Crystal record: GeSnS2 (Pma2)

This crystal was modelled from PbSnO2 (Pma2; itself made from PbO by substitution) by replacing Pb by Ge, then replacing O by S.

Method
VASP relaxed the cell in rev-vdW-DF2, with PBE PAW potentials (S, Ge_d, Sn_d), a 520 eV cutoff, Gaussian smearing of 0.02 eV. That geometry also served for the hybrid HSE06@PBE (GPAW) and mBJ (VASP).

Computing times, on virtual CPUs of a shared server
Method | k-points | One run
rev-vdW-DF2 (VASP) | 5×4×4 | not given
mBJ (VASP) | 5×4×4 | not given
HSE06@PBE (GPAW) | 3×2×2 | 96 s on 2 CPUs
One run is the wall time to compute the 8-atom cell from scratch, at fixed geometry with those k-points, plus any analysis of its bands, orbitals and charges, which differs between methods.

An atom moved by 0.9 Å as the cell relaxed, so its bonds may not be those that it was built with. The cell's proportions changed by 25% as it relaxed. The HSE06@PBE k-mesh misses a band edge, which was reached by a step of 0.57 eV along the rev-vdW-DF2 bands. The formation energy's elemental references include the S8 molecule. In rev-vdW-DF2, the conduction edge lies off the points of symmetry and was only roughly located, which at times puts the electron mass 10% or more off.

Structure
The crystal is orthorhombic (Pma2). Its primitive cell in JSON:
{"lattice_angstrom": [[-5.6707, 0.0, 0.0], [0.0, -5.8238, 0.0], [0.0, 0.0, 5.7256]], "species": ["S", "S", "S", "S", "Sn", "Sn", "Ge", "Ge"], "fractional": [[0.25, 0.7939, 0.2501], [0.75, 0.776, 0.7896], [0.25, 0.224, 0.7896], [0.75, 0.2061, 0.2501], [0.25, 0.7515, 0.7387], [0.75, 0.2485, 0.7387], [0.75, 0.791, 0.2216], [0.25, 0.209, 0.2216]]}

Properties
Property | rev-vdW-DF2 | HSE06@PBE | mBJ
Band gap (eV) | 0.63 | 1.14 | 1.01
Formation energy (eV/atom) | −0.449 | n/a | n/a
Volume per atom (Å³) | 23.64 | n/a | n/a
Harmonic-mean electron mass (m_e) | 0.314 | n/a | 0.339

In rev-vdW-DF2 the gap is indirect; the valence edge is mainly S p and Sn s; the conduction edge is mainly Sn p and Ge p.